Mn2GaS4 (Fd-3m)

This crystal was derived from Cr2GaS4 (Fd-3m) by replacing Cr by Mn.

Method
Our DFT code relaxed the cell in r2SCAN, with our DFT code's soft PAW datasets, plane waves to 500 eV, Gaussian smearing of 0.1 eV. A copy was also relaxed with the hybrid HSE06 (our DFT code) and PBEsol (our DFT code).

Computing times, on virtual CPUs of a shared AMD EPYC server
Method | k-points | One run
r2SCAN (our DFT code) | 6×6×6 | 1.8 min on 1 CPU
PBEsol (our DFT code) | 6×6×6 | 68 s on 1 CPU
r2SCAN (our DFT code, second run) | 6×6×6 | 60 s on 1 CPU
HSE06 (our DFT code) | 6×6×6 | 1.8 min on 16 CPUs
HSE06 (VASP) | 6×6×6 | not given
PBEsol+DMFT (w2dynamics) | 6×6×6 | not given
One run is the wall time to compute the 14-atom cell from scratch, at fixed geometry with those k-points, plus any analysis of its bands, orbitals and charges, which differs between methods. HSE06 (VASP) takes its exact exchange from every second k-point along each axis. DMFT's k-points and times are for primitive cells, which can have fewer atoms, and one run covers its bands and all the iterations of its loop.

r2SCAN tends to overstate a metal's moments. The formation energy's elemental references include antiferromagnetic fcc Mn and the S8 molecule. HSE06 tends to make a metal's bands too wide and its moments too large, so a GGA is often nearer to measurement. The density of states is a broadened average over interpolated bands, and can be 20% or more from the value at the Fermi level itself. Bulk Mn2GaS4 was computed with parallel spins. At its relaxed geometry under PBEsol, the lower of two antiparallel starts ends about 15 meV per magnetic atom lower, so the moment, gap and stability given are not the ground state's. A review of the runs doubts the bulk modulus and shear modulus from PBEsol (our DFT code), as the run may have ended in a false, metastable or unconverged electronic or spin state.

Properties
Property | r2SCAN | HSE06 | PBEsol
Formation energy (eV/atom) | −0.943 | −0.874 | −0.592
Spin moment per atom (μB) | 1.28 | 1.29 | 1.10
Volume per atom (Å³) | 19.03 | 19.30 | 17.68
Bulk modulus (GPa) | 85 | n/a | 3
Density of states within 0.4 eV of E_F (states/eV per atom) | 0.34 | 0.26 | 0.69
Shear modulus (GPa) | 33 | n/a | 26

It has no band gap in r2SCAN, and the states at the Fermi level are mainly S p and Mn d. It has none in HSE06 either. Dynamical mean-field theory (PBEsol+DMFT in w2dynamics; U = 6 eV and J = 0.76 eV on Mn d; a static U of 3 eV on S p) describes the paramagnet at 600 K. Such results depend on U and J, and some true Mott insulators stay metals. The paramagnet is a bad metal with frozen moments, and no quasiparticles at the Fermi level. It has unscreened d moments of up to 4.2 μB.

Stability
At 0 K, PBEsol finds no imaginary vibration at the zone centre.

Structure
{"space_group": "Fd-3m (No. 227, origin choice 1)", "abc_angstrom": [10.214, 10.214, 10.214], "angles": [90, 90, 90], "sites": [["S", "32e", 0.1196, 0.1196, 0.3804], ["Mn", "16d", 0.125, 0.125, 0.625], ["Ga", "8a", 0, 0, 0]]}